Computed properties of AuO2 (P42/mnm)

AuO2 was modelled from AuO2 (Cmcm; itself made from CuO2 by substitution) by relaxing it anew from the rutile structure.

How was it computed?
Quantum ESPRESSO relaxed the cell in PBE+D3(BJ), with GBRV 1.5 ultrasoft PBE pseudopotentials, cutoffs of 40 Ry for the orbitals and 320 Ry for the density, and Gaussian smearing of 0.1 eV. A copy was also relaxed with LDA (GPAW).

Computing times, on virtual CPUs of a shared server
Method | k-points | One run
PBE+D3(BJ) (Quantum ESPRESSO) | 8×8×12 | 68 s on 2 CPUs
LDA (GPAW) | 8×8×12 | not given
r2SCAN (VASP) | 8×8×12 | not given
One run is the wall time to compute the 6-atom cell from scratch, at fixed geometry with those k-points, plus any analysis of its bands, orbitals and charges, which differs between methods.

A machine-learned potential finds that this structure, once disturbed, distorts and gains at least 7 meV per atom. The density of states is a broadened average over interpolated bands, and can be 20% or more from the value at the Fermi level itself.

What does the calculation predict?
Property | Method and value
Formation energy (eV/atom) | PBE+D3(BJ) gives 0.160, LDA gives −0.052
Volume per atom (Å³) | PBE+D3(BJ) gives 12.08, LDA gives 11.74
Density of states at E_F (states/eV per atom) | PBE+D3(BJ) gives 0.31, LDA gives 0.30

It has no band gap in PBE+D3(BJ), and the states at the Fermi level are mainly O p and Au d. In VASP, PBE+D3(BJ) gives a formation energy of 0.119 eV/atom.

What is known of its stability?
In PBE+D3(BJ) it is unstable against its elements.

Where are the atoms?
The crystal is tetragonal (P42/mnm). Its primitive cell in extended XYZ format, in Å:
6
Lattice="4.609 0 0 0 4.609 0 0 0 3.4105" pbc="T T T"
Au 0 0 0
Au 2.305 2.305 1.705
O 1.435 1.435 0
O 3.174 3.174 0
O 0.869 3.74 1.705
O 3.74 0.869 1.705